Cubic Ca6VS8 from first principles

This crystal was derived from Ca6VO8 (Fm-3m) by replacing O by S.

PBEsol: plane-wave DFT (our DFT code), gave the structure

Computing times, on virtual CPUs of a shared AMD EPYC server
Method | k-points | One run
PBEsol (our DFT code) | 6×6×6 | 88 s on 1 CPU
r2SCAN (VASP) | 6×6×6 | not given
HSE06 (VASP) | 4×4×4 | not given
PBEsol+DMFT (w2dynamics) | 6×6×6 | not given
One run is the wall time to compute the 15-atom cell from scratch, at fixed geometry with those k-points, plus any analysis of its bands, orbitals and charges, which differs between methods. DMFT's k-points and times are for primitive cells, which can have fewer atoms, and one run covers its bands and all the iterations of its loop.

The formation energy's elemental references include the S8 molecule. The density of states is a broadened average over interpolated bands, and can be 20% or more from the value at the Fermi level itself. The spins were started parallel, and another order may lie lower.

data_Ca6VS8
_symmetry_space_group_name_H-M 'Fm-3m'
_symmetry_Int_Tables_number 225
_cell_length_a 11.092
_cell_length_b 11.092
_cell_length_c 11.092
_cell_angle_alpha 90
_cell_angle_beta 90
_cell_angle_gamma 90
loop_
_atom_site_label
_atom_site_fract_x
_atom_site_fract_y
_atom_site_fract_z
S1 0.25 0.25 0.25
S2 0 0 0.2196
Ca1 0 0.25 0.25
V1 0 0 0

Method | Formation energy (eV/atom) | Spin moment per atom (μB) | Volume per atom (Å³) | Density of states within 0.4 eV of E_F (states/eV per atom)
PBEsol | −1.879 | 0.07 | 22.75 | 0.27

It has no band gap in PBEsol, and the states at the Fermi level are mainly V d. The hybrid HSE06 in our DFT code has no result, as its electronic state failed the program's own checks. Dynamical mean-field theory (PBEsol+DMFT in w2dynamics; U = 5.8 eV and J = 0.64 eV on V d; a static U of 3 eV on S p) describes the paramagnet at 600 K. Such results depend on U and J, and some true Mott insulators stay metals. The paramagnet is a bad metal, in which d electrons of V scatter too strongly to form quasiparticles, so it has no mass enhancement. It has unscreened d moments of up to 1.1 μB.